Relaxed structures: Pd3Cu3Sn2

In Pd3Cu3Sn2 at 4 GPa, every Sn atom was replaced by Al, Ge or Sb. Each began in the structure of Pd3Cu3Sn2, and the atoms and the lattice relaxed at 4 GPa within its symmetry.

Pd3Cu3Al2 (R-3m), at 4 GPa, relaxed in r2SCAN (VASP):
{"group": "R-3m", "cell": {"a": 4.145, "c": 21.064}, "sites": [["Al", "6c", 0, 0, 0.2534], ["Cu", "3b", 0, 0, 0.5], ["Cu", "6c", 0, 0, 0.3812], ["Pd", "3a", 0, 0, 0], ["Pd", "6c", 0, 0, 0.1271]]}

Pd3Cu3Al2 (R-3m), at 4 GPa, relaxed in PBE (GPAW):
{"group": "R-3m", "cell": {"a": 4.187, "c": 21.297}, "sites": [["Al", "6c", 0, 0, 0.2529], ["Cu", "3b", 0, 0, 0.5], ["Cu", "6c", 0, 0, 0.3809], ["Pd", "3a", 0, 0, 0], ["Pd", "6c", 0, 0, 0.1269]]}

Pd3Cu3Ge2 (R-3m), at 4 GPa, relaxed in r2SCAN (VASP):
{"group": "R-3m", "cell": {"a": 4.182, "c": 21.117}, "sites": [["Cu", "3b", 0, 0, 0.5], ["Cu", "6c", 0, 0, 0.38], ["Ge", "6c", 0, 0, 0.2532], ["Pd", "3a", 0, 0, 0], ["Pd", "6c", 0, 0, 0.1275]]}

Pd3Cu3Sb2 (R-3m), at 4 GPa, relaxed in r2SCAN (VASP):
{"group": "R-3m", "cell": {"a": 4.386, "c": 21.689}, "sites": [["Cu", "3b", 0, 0, 0.5], ["Cu", "6c", 0, 0, 0.3781], ["Pd", "3a", 0, 0, 0], ["Pd", "6c", 0, 0, 0.1279], ["Sb", "6c", 0, 0, 0.2527]]}

Pd3Cu3Sb2 (R-3m), at 4 GPa, relaxed in PBE (GPAW):
{"group": "R-3m", "cell": {"a": 4.426, "c": 21.921}, "sites": [["Cu", "3b", 0, 0, 0.5], ["Cu", "6c", 0, 0, 0.3776], ["Pd", "3a", 0, 0, 0], ["Pd", "6c", 0, 0, 0.1277], ["Sb", "6c", 0, 0, 0.2523]]}
